Monoclinic Ru3AgCu4 from first principles

This crystal was built from Co3AgCu4 (Cm; itself made from Co by substitution) by replacing Co by Ru.

The geometry is from r2SCAN (our DFT code, 500 eV cutoff) under symmetry constraints. Single-point runs followed with the hybrid HSE06 (our DFT code) and SOGGA (VASP). Values from the machine-learned potential SevenNet-0 follow a separate relaxation.

Computing times, on virtual CPUs of a shared AMD EPYC server
Method | k-points | One run
r2SCAN (our DFT code) | 15×9×15 | 7 min on 2 CPUs
SOGGA (VASP) | 15×9×15 | not given
r2SCAN (our DFT code, second run) | 15×9×15 | 3.8 min on 2 CPUs
HSE06 (our DFT code) | 12×7×12 | 2.3 min on 16 CPUs
SevenNet-0 | n/a | under 1 s on 1 CPU
One run is the wall time to compute the 8-atom cell from scratch, at fixed geometry with those k-points, plus any analysis of its bands, orbitals and charges, which differs between methods.

HSE06 tends to make a metal's bands too wide and its moments too large, so a GGA is often nearer to measurement. SOGGA is a GGA for solids, which keeps the gradient expansion to second order. The density of states is a broadened average over interpolated bands, and can be 20% or more from the value at the Fermi level itself.

The crystal is monoclinic (Cm). Its primitive cell in extended XYZ format, in Å:
8
Lattice="0 -2.6372 0 -0.687 0 4.5262 -8.7418 1.3186 -0.7059" pbc="T T T"
Ru -8.458 0 3.736
Ru -1.215 -1.319 0.828
Ru -3.152 0 -0.095
Cu -5.664 0 0.953
Cu -7.962 -1.319 1.478
Cu -3.645 -1.319 2.113
Cu -1.599 0 3.04
Ag -6.019 -1.319 3.228

Property | Method and value
Formation energy (eV/atom) | r2SCAN gives 0.296, SevenNet-0 gives 0.328
Volume per atom (Å³) | r2SCAN gives 13.20, SevenNet-0 gives 13.88
Density of states at E_F (states/eV per atom) | r2SCAN gives 0.73, HSE06 gives 0.39, SOGGA gives 0.79

It has no band gap in r2SCAN, and the states at the Fermi level are mainly Ru d. It has none in HSE06 either.

At 0 K, SevenNet-0 finds it unstable, with imaginary vibration at the zone centre (down to 45i cm⁻¹). In r2SCAN it is unstable against its elements.